Relaxed structures: CdMgZn2Se2Te2

In CdMgZn2Se2Te2, every Mg atom was replaced by Be, Sn or Hg. Each began in the structure of CdMgZn2Se2Te2, and the atoms and the lattice relaxed within its symmetry.

CdMgZn2Se2Te2 (Cmm2), relaxed in r2SCAN (VASP):
{"group": "Cmm2", "cell": {"a": 8.527, "b": 8.628, "c": 6.12}, "sites": [["Cd", "2a", 0, 0, 0.9863], ["Mg", "2b", 0, 0.5, 0.9714], ["Se", "4e", 0, 0.253, 0.7346], ["Te", "4d", 0.2437, 0.5, 0.27], ["Zn", "4c", 0.25, 0.25, 0.5165]]}

CdBeZn2Se2Te2 (Cmm2), relaxed in PBE (VASP):
{"group": "Cmm2", "cell": {"a": 8.434, "b": 8.471, "c": 5.871}, "sites": [["Be", "2b", 0, 0.5, 0.0228], ["Cd", "2a", 0, 0, 0.015], ["Se", "4d", 0.2245, 0.5, 0.2455], ["Te", "4e", 0, 0.2723, 0.754], ["Zn", "4c", 0.25, 0.25, 0.4816]]}

CdZn2SnSe2Te2 (Cmm2), relaxed in PBE (VASP):
{"group": "Cmm2", "cell": {"a": 8.534, "b": 9.601, "c": 6.067}, "sites": [["Cd", "2a", 0, 0, 0.0014], ["Se", "4e", 0, 0.2202, 0.7291], ["Sn", "2b", 0, 0.5, 0.9288], ["Te", "4d", 0.2376, 0.5, 0.2892], ["Zn", "4c", 0.25, 0.25, 0.5166]]}

CdZn2HgSe2Te2 (Cmm2), relaxed in PBE (VASP):
{"group": "Cmm2", "cell": {"a": 8.688, "b": 8.782, "c": 6.238}, "sites": [["Cd", "2a", 0, 0, 0.9731], ["Hg", "2b", 0, 0.5, 0.9928], ["Se", "4e", 0, 0.2513, 0.7277], ["Te", "4d", 0.2451, 0, 0.2736], ["Zn", "4c", 0.25, 0.25, 0.5157]]}
